Orthorhombic Cd3SiTe from first principles

Cd3SiTe was derived from Zn3CSe (Cmme; itself made from Zn3P2 by substitution) by replacing Se by Te, then replacing C by Si, then replacing Zn by Cd.

The geometry is from LDA (VASP, 450 eV cutoff) under symmetry constraints. Values from the machine-learned potential MACE-MPA-0 follow a separate relaxation.

Computing times, on virtual CPUs of a shared server
Method | k-points | One run
LDA (VASP) | 9×8×6 | 87 s on 1 CPU
revTPSS (VASP) | 9×8×6 | 8.5 min on 2 CPUs
MACE-MPA-0 | n/a | under 1 s on 1 CPU
One run is the wall time to compute the 5-atom cell from scratch, at fixed geometry with those k-points, plus any analysis of its bands, orbitals and charges, which differs between methods.

The cell's proportions changed by 67% as it relaxed. A machine-learned potential finds that this structure, once disturbed, distorts and gains at least 20 meV per atom. The density of states is a broadened average over interpolated bands, and can be 20% or more from the value at the Fermi level itself.

Property | Method and value
Formation energy (eV/atom) | LDA gives 0.169, MACE-MPA-0 gives 0.127
Volume per atom (Å³) | LDA gives 23.61, MACE-MPA-0 gives 26.21
Bulk modulus (GPa) | MACE-MPA-0 gives 36
Density of states at E_F (states/eV per atom) | LDA gives 0.29
Highest phonon at Γ (cm⁻¹) | LDA gives 278, MACE-MPA-0 gives 262

It has no band gap in LDA. With 12×10×8 k-points in place of 9×8×6, LDA gives a density of states at E_F of 0.40 states/eV per atom.

At 0 K, LDA finds no imaginary vibration at the zone centre, though MACE-MPA-0 finds it unstable, with imaginary vibration in a supercell of 80 atoms (down to 59i cm⁻¹). In LDA it is unstable against its elements.

The crystal is orthorhombic (Pmmm). Its primitive cell in extended XYZ format, in Å:
5
Lattice="3.0138 0 0 0 5.2746 0 0 0 7.4268" pbc="T T T"
Si 0 0 0
Cd 0 2.637 0
Cd 1.507 0 2.274
Cd 1.507 0 5.153
Te 1.507 2.637 3.713